Relaxed structures: Ti4Cu2O

In Ti4Cu2O, one Ti atom in 16 (6-fold site) was replaced by Ag or Cd. All runs used one cell of 28 atoms, in which the atoms and the lattice relaxed.

Ag substituting for Ti (6-fold site) in Ti4Cu2O (Fd-3m), 1 in 16, spin-polarized, relaxed in r2SCAN:
{"group": "R-3m", "cell": {"a": 8.082, "c": 19.691}, "sites": [["Ag", "3b", 0, 0, 0.5], ["Cu", "6c", 0, 0, 0.2913], ["Cu", "18h", 0.1041, 0.552, 0.2645], ["O", "3a", 0, 0, 0], ["O", "9d", 0, 0.5, 0.5], ["Ti", "9e", 0, 0.5, 0], ["Ti", "18h", 0.0876, 0.5438, 0.6029], ["Ti", "18h", 0.0925, 0.5462, 0.8526]]}

Ag substituting for Ti (6-fold site) in Ti4Cu2O (Fd-3m), 1 in 16, spin-polarized, relaxed in PBEsol:
{"group": "R-3m", "cell": {"a": 8.034, "c": 19.459}, "sites": [["Ag", "3b", 0, 0, 0.5], ["Cu", "6c", 0, 0, 0.2908], ["Cu", "18h", 0.1057, 0.5528, 0.2651], ["O", "3a", 0, 0, 0], ["O", "9d", 0, 0.5, 0.5], ["Ti", "9e", 0, 0.5, 0], ["Ti", "18h", 0.0915, 0.5458, 0.6017], ["Ti", "18h", 0.0941, 0.5471, 0.8515]]}

Ag substituting for Ti (6-fold site) in Ti4Cu2O (Fd-3m), 1 in 16, spin-polarized, relaxed in HSE06:
{"group": "R-3m", "cell": {"a": 8.095, "c": 19.655}, "sites": [["Ag", "3b", 0, 0, 0.5], ["Cu", "6c", 0, 0, 0.2912], ["Cu", "18h", 0.1029, 0.5514, 0.2644], ["O", "3a", 0, 0, 0], ["O", "9d", 0, 0.5, 0.5], ["Ti", "9e", 0, 0.5, 0], ["Ti", "18h", 0.0874, 0.5437, 0.6028], ["Ti", "18h", 0.0933, 0.5467, 0.8527]]}

Cd substituting for Ti (6-fold site) in Ti4Cu2O (Fd-3m), 1 in 16, spin-polarized, relaxed in r2SCAN:
{"group": "R-3m", "cell": {"a": 8.099, "c": 19.717}, "sites": [["Cd", "3b", 0, 0, 0.5], ["Cu", "6c", 0, 0, 0.2917], ["Cu", "18h", 0.1021, 0.551, 0.265], ["O", "3a", 0, 0, 0], ["O", "9d", 0, 0.5, 0.5], ["Ti", "9e", 0, 0.5, 0], ["Ti", "18h", 0.0879, 0.544, 0.6029], ["Ti", "18h", 0.0944, 0.5472, 0.8527]]}

Cd substituting for Ti (6-fold site) in Ti4Cu2O (Fd-3m), 1 in 16, spin-polarized, relaxed in PBEsol:
{"group": "R-3m", "cell": {"a": 8.061, "c": 19.455}, "sites": [["Cd", "3b", 0, 0, 0.5], ["Cu", "6c", 0, 0, 0.2922], ["Cu", "18h", 0.1027, 0.5514, 0.2656], ["O", "3a", 0, 0, 0], ["O", "9d", 0, 0.5, 0.5], ["Ti", "9e", 0, 0.5, 0], ["Ti", "18h", 0.0927, 0.5464, 0.6015], ["Ti", "18h", 0.0968, 0.5484, 0.8522]]}

Cd substituting for Ti (6-fold site) in Ti4Cu2O (Fd-3m), 1 in 16, spin-polarized, relaxed in HSE06:
{"group": "R-3m", "cell": {"a": 8.106, "c": 19.691}, "sites": [["Cd", "3b", 0, 0, 0.5], ["Cu", "6c", 0, 0, 0.2912], ["Cu", "18h", 0.1009, 0.5505, 0.2648], ["O", "3a", 0, 0, 0], ["O", "9d", 0, 0.5, 0.5], ["Ti", "9e", 0, 0.5, 0], ["Ti", "18h", 0.088, 0.544, 0.6027], ["Ti", "18h", 0.0947, 0.5473, 0.8528]]}
